Relaxed structures: TaSe2

In TaSe2, one Se atom in 24 (site 2 of 4) was replaced by Te or I. All runs used one cell of 36 atoms, in which the atoms and the lattice relaxed.

Te substituting for Se (site 2 of 4) in TaSe2 (P63mc), 1 in 24, relaxed in r2SCAN+D3(BJ):
{"group": "P31m", "cell": {"a": 5.985, "c": 25.784}, "sites": [["Se", "1a", 0, 0, 0.0645], ["Se", "1a", 0, 0, 0.5671], ["Se", "1a", 0, 0, 0.9359], ["Se", "2b", "1/3", "2/3", 0.0645], ["Se", "2b", "1/3", "2/3", 0.4404], ["Se", "2b", "1/3", "2/3", 0.5694], ["Se", "2b", "1/3", "2/3", 0.9359], ["Se", "3c", 0, 0.3323, 0.6866], ["Se", "3c", 0, 0.3325, 0.8151], ["Se", "3c", 0, 0.6641, 0.3119], ["Se", "3c", 0, 0.665, 0.1833], ["Ta", "3c", 0, 0.3296, 0.2475], ["Ta", "3c", 0, 0.3333, 0.0004], ["Ta", "3c", 0, 0.6626, 0.5051], ["Ta", "3c", 0, 0.6647, 0.7508], ["Te", "1a", 0, 0, 0.4306]]}

Te substituting for Se (site 2 of 4) in TaSe2 (P63mc), 1 in 24, relaxed in rVV10:
{"group": "P31m", "cell": {"a": 6.072, "c": 25.957}, "sites": [["Se", "1a", 0, 0, 0.0654], ["Se", "1a", 0, 0, 0.5679], ["Se", "1a", 0, 0, 0.9352], ["Se", "2b", "1/3", "2/3", 0.0654], ["Se", "2b", "1/3", "2/3", 0.4395], ["Se", "2b", "1/3", "2/3", 0.5703], ["Se", "2b", "1/3", "2/3", 0.9352], ["Se", "3c", 0, 0.3327, 0.6858], ["Se", "3c", 0, 0.333, 0.816], ["Se", "3c", 0, 0.665, 0.3126], ["Se", "3c", 0, 0.6662, 0.1824], ["Ta", "3c", 0, 0.3319, 0.2474], ["Ta", "3c", 0, 0.3333, 0.0005], ["Ta", "3c", 0, 0.6624, 0.5051], ["Ta", "3c", 0, 0.6657, 0.7509], ["Te", "1a", 0, 0, 0.4298]]}

I substituting for Se (site 2 of 4) in TaSe2 (P63mc), 1 in 24, relaxed in r2SCAN+D3(BJ):
{"group": "P31m", "cell": {"a": 5.984, "c": 25.814}, "sites": [["I", "1a", 0, 0, 0.4304], ["Se", "1a", 0, 0, 0.0644], ["Se", "1a", 0, 0, 0.5664], ["Se", "1a", 0, 0, 0.936], ["Se", "2b", "1/3", "2/3", 0.0643], ["Se", "2b", "1/3", "2/3", 0.4411], ["Se", "2b", "1/3", "2/3", 0.5703], ["Se", "2b", "1/3", "2/3", 0.9359], ["Se", "3c", 0, 0.3326, 0.6869], ["Se", "3c", 0, 0.3329, 0.8154], ["Se", "3c", 0, 0.6636, 0.3111], ["Se", "3c", 0, 0.6646, 0.1827], ["Ta", "3c", 0, 0.329, 0.2467], ["Ta", "3c", 0, 0.3333, 0.0003], ["Ta", "3c", 0, 0.6577, 0.506], ["Ta", "3c", 0, 0.6658, 0.7512]]}

I substituting for Se (site 2 of 4) in TaSe2 (P63mc), 1 in 24, relaxed in rVV10:
{"group": "P31m", "cell": {"a": 6.071, "c": 25.982}, "sites": [["I", "1a", 0, 0, 0.4294], ["Se", "1a", 0, 0, 0.0653], ["Se", "1a", 0, 0, 0.5671], ["Se", "1a", 0, 0, 0.9352], ["Se", "2b", "1/3", "2/3", 0.0653], ["Se", "2b", "1/3", "2/3", 0.4401], ["Se", "2b", "1/3", "2/3", 0.5711], ["Se", "2b", "1/3", "2/3", 0.9352], ["Se", "3c", 0, 0.3327, 0.6862], ["Se", "3c", 0, 0.3332, 0.8163], ["Se", "3c", 0, 0.6646, 0.3117], ["Se", "3c", 0, 0.6659, 0.1816], ["Ta", "3c", 0, 0.3317, 0.2465], ["Ta", "3c", 0, 0.3333, 0.0005], ["Ta", "3c", 0, 0.6572, 0.506], ["Ta", "3c", 0, 0.6662, 0.7513]]}
